Relaxed structures: InGaN2

In InGaN2, every In atom was replaced by Y or Bi. Each began in the structure of InGaN2, and the atoms and the lattice relaxed within its symmetry.

YGaN2 (P-4m2), relaxed in LDA (CP2K):
{"group": "P-4m2", "cell": {"a": 3.434, "c": 4.801}, "sites": [["Ga", "1a", 0, 0, 0], ["N", "2g", 0, 0.5, 0.215], ["Y", "1c", 0.5, 0.5, 0.5]]}

BiGaN2 (P-4m2), unstable to distortion according to a learned potential, relaxed in LDA (CP2K):
{"group": "P-4m2", "cell": {"a": 3.425, "c": 5.239}, "sites": [["Bi", "1c", 0.5, 0.5, 0.5], ["Ga", "1a", 0, 0, 0], ["N", "2g", 0, 0.5, 0.1877]]}

YGaN2 (P-4m2), held on the lattice of InGaN2, relaxed in PBEsol (VASP):
{"group": "P-4m2", "cell": {"a": 3.337, "c": 4.784}, "sites": [["Ga", "1a", 0, 0, 0], ["N", "2g", 0, 0.5, 0.2121], ["Y", "1c", 0.5, 0.5, 0.5]]}
